Relaxed structures: Nb3V

Films of Nb3V with (110) faces were cut to different thicknesses. Each has the bulk's composition, and bare surfaces. The in-plane lattice was held at the bulk's, and all atoms relaxed.

The (110) surface of Nb3V (Fm-3m), 4.5 Å film, relaxed in r2SCAN (VASP):
8
Lattice="4.5699 0 0 0 6.4628 0 0 0 15.2639" pbc="T T F"
Nb 0 1.569 6.538
Nb 2.285 3.231 6.523
Nb 0 4.894 6.538
V 2.285 0 6.798
V 0 3.231 8.466
Nb 0 0 8.741
Nb 2.285 1.662 8.726
Nb 2.285 4.8 8.726

The (110) surface of Nb3V (Fm-3m), 4.5 Å film, relaxed in PBEsol (GPAW):
8
Lattice="4.5279 0 0 0 6.4034 0 0 0 15.2639" pbc="T T F"
Nb 0 1.558 6.549
Nb 2.264 3.202 6.536
Nb 0 4.845 6.549
V 2.264 0 6.781
V 0 3.202 8.482
Nb 0 0 8.728
Nb 2.264 1.644 8.714
Nb 2.264 4.76 8.714

The (110) surface of Nb3V (Fm-3m), 6.8 Å film, relaxed in r2SCAN (VASP):
12
Lattice="4.5699 0 0 0 6.4628 0 0 0 17.5277" pbc="T T F"
Nb 0 1.619 6.516
Nb 2.285 3.231 6.51
Nb 0 4.844 6.516
V 2.285 0 6.654
Nb 0 0 8.764
Nb 2.285 1.623 8.764
V 0 3.231 8.764
Nb 2.285 4.84 8.764
V 2.285 0 10.874
Nb 0 1.619 11.011
Nb 2.285 3.231 11.017
Nb 0 4.844 11.011

The (110) surface of Nb3V (Fm-3m), 6.8 Å film, relaxed in PBEsol (GPAW):
12
Lattice="4.5279 0 0 0 6.4034 0 0 0 17.5277" pbc="T T F"
Nb 0 1.601 6.534
Nb 2.264 3.202 6.532
Nb 0 4.802 6.534
V 2.264 0 6.657
Nb 0 0 8.764
Nb 2.264 1.607 8.764
V 0 3.202 8.764
Nb 2.264 4.796 8.764
V 2.264 0 10.87
Nb 0 1.601 10.994
Nb 2.264 3.202 10.996
Nb 0 4.802 10.994

The (110) surface of Nb3V (Fm-3m), 9.1 Å film, relaxed in r2SCAN (VASP):
16
Lattice="4.5699 0 0 0 6.4628 0 0 0 19.7916" pbc="T T F"
Nb 2.285 3.231 6.519
Nb 0 1.613 6.556
Nb 0 4.85 6.556
V 2.285 0 6.699
Nb 2.285 1.625 8.739
V 0 3.231 8.7
Nb 2.285 4.838 8.739
Nb 0 0 8.769
Nb 2.285 3.231 11.023
V 2.285 0 11.092
Nb 0 1.606 11.053
Nb 0 4.856 11.053
V 0 3.231 13.092
Nb 2.285 1.618 13.235
Nb 2.285 4.844 13.235
Nb 0 0 13.273

The (110) surface of Nb3V (Fm-3m), 9.1 Å film, relaxed in PBEsol (GPAW):
16
Lattice="4.5279 0 0 0 6.4034 0 0 0 19.7916" pbc="T T F"
Nb 2.264 3.202 6.549
Nb 0 1.594 6.575
Nb 0 4.809 6.575
V 2.264 0 6.71
Nb 2.264 1.61 8.749
V 0 3.202 8.706
Nb 2.264 4.793 8.749
Nb 0 0 8.776
Nb 0 1.592 11.043
Nb 2.264 3.202 11.016
Nb 0 4.812 11.043
V 2.264 0 11.086
V 0 3.202 13.082
Nb 0 0 13.243
Nb 2.264 1.607 13.217
Nb 2.264 4.796 13.217
